Relaxed structures: WMo3N4

One point defect at a time was put into WMo3N4: N vacancy (next to 6 Mo); W vacancy; N interstitial. The perfect cell has 32 atoms. Its lattice was held, and the atoms relaxed.

WMo3N4 (P-3m1), relaxed in r2SCAN (VASP):
{"group": "P-3m1", "cell": {"a": 2.847, "c": 11.468}, "sites": [["Mo", "1a", 0, 0, 0], ["Mo", "2c", 0, 0, 0.2488], ["N", "2d", "1/3", "2/3", 0.1294], ["N", "2d", "1/3", "2/3", 0.3705], ["W", "1b", 0, 0, 0.5]]}

A neutral N vacancy (next to 6 Mo) in WMo3N4 (P-3m1), 32-atom cell, relaxed in r2SCAN (VASP):
{"group": "P3m1", "cell": {"a": 5.693, "c": 11.468}, "sites": [["Mo", "1c", "2/3", "1/3", 0.2474], ["Mo", "1c", "2/3", "1/3", 0.7514], ["Mo", "1c", "2/3", "1/3", 0.9985], ["Mo", "3d", 0.1649, 0.3298, 0.9988], ["Mo", "3d", 0.1668, 0.3335, 0.2484], ["Mo", "3d", 0.167, 0.334, 0.7531], ["N", "1a", 0, 0, 0.6358], ["N", "1b", "1/3", "2/3", 0.1279], ["N", "1b", "1/3", "2/3", 0.3735], ["N", "3d", 0.0017, 0.5008, 0.8711], ["N", "3d", 0.3316, 0.1658, 0.1281], ["N", "3d", 0.3337, 0.1669, 0.3695], ["N", "3d", 0.5015, 0.0029, 0.6281], ["W", "1c", "2/3", "1/3", 0.5001], ["W", "3d", 0.1641, 0.3282, 0.5008]]}

A neutral W vacancy in WMo3N4 (P-3m1), 32-atom cell, relaxed in r2SCAN (VASP):
{"group": "P3m1", "cell": {"a": 5.693, "c": 11.468}, "sites": [["Mo", "1b", "1/3", "2/3", 0.0011], ["Mo", "1b", "1/3", "2/3", 0.2593], ["Mo", "1b", "1/3", "2/3", 0.7428], ["Mo", "3d", 0.3274, 0.1637, 0.7497], ["Mo", "3d", 0.3334, 0.1667, 0.001], ["Mo", "3d", 0.3392, 0.1696, 0.2523], ["N", "1a", 0, 0, 0.1326], ["N", "1a", 0, 0, 0.3743], ["N", "1c", "2/3", "1/3", 0.6275], ["N", "1c", "2/3", "1/3", 0.8693], ["N", "3d", 0.0009, 0.5005, 0.1323], ["N", "3d", 0.1648, 0.3297, 0.6284], ["N", "3d", 0.1671, 0.3342, 0.8695], ["N", "3d", 0.5018, 0.0036, 0.3735], ["W", "3d", 0.3334, 0.1667, 0.501]]}

A neutral N interstitial in WMo3N4 (P-3m1), 32-atom cell, relaxed in r2SCAN (VASP):
{"group": "P3m1", "cell": {"a": 5.693, "c": 11.468}, "sites": [["Mo", "1a", 0, 0, 0.2513], ["Mo", "1a", 0, 0, 0.7532], ["Mo", "1a", 0, 0, 0.9988], ["Mo", "3d", 0.0059, 0.503, 0.9997], ["Mo", "3d", 0.0112, 0.5056, 0.2391], ["Mo", "3d", 0.5015, 0.0029, 0.7565], ["N", "1b", "1/3", "2/3", 0.6433], ["N", "1b", "1/3", "2/3", 0.8713], ["N", "1c", "2/3", "1/3", 0.1164], ["N", "1c", "2/3", "1/3", 0.3255], ["N", "1c", "2/3", "1/3", 0.4401], ["N", "3d", 0.1632, 0.3264, 0.1267], ["N", "3d", 0.1672, 0.3343, 0.3738], ["N", "3d", 0.3326, 0.1663, 0.8739], ["N", "3d", 0.3332, 0.1666, 0.6323], ["W", "1a", 0, 0, 0.5013], ["W", "3d", 0.0319, 0.5159, 0.5133]]}

A neutral N interstitial in WMo3N4 (P-3m1), 32-atom cell, relaxed in PBE (VASP):
{"group": "P3m1", "cell": {"a": 5.718, "c": 11.471}, "sites": [["Mo", "1a", 0, 0, 0.251], ["Mo", "1a", 0, 0, 0.7534], ["Mo", "1a", 0, 0, 0.9989], ["Mo", "3d", 0.0035, 0.5018, 0.9997], ["Mo", "3d", 0.0115, 0.5057, 0.2389], ["Mo", "3d", 0.5014, 0.0028, 0.7568], ["N", "1b", "1/3", "2/3", 0.6436], ["N", "1b", "1/3", "2/3", 0.8727], ["N", "1c", "2/3", "1/3", 0.1165], ["N", "1c", "2/3", "1/3", 0.3247], ["N", "1c", "2/3", "1/3", 0.4395], ["N", "3d", 0.1633, 0.3266, 0.126], ["N", "3d", 0.1671, 0.3342, 0.3742], ["N", "3d", 0.3323, 0.1662, 0.8742], ["N", "3d", 0.3329, 0.1665, 0.6322], ["W", "1a", 0, 0, 0.5012], ["W", "3d", 0.0304, 0.5152, 0.5135]]}
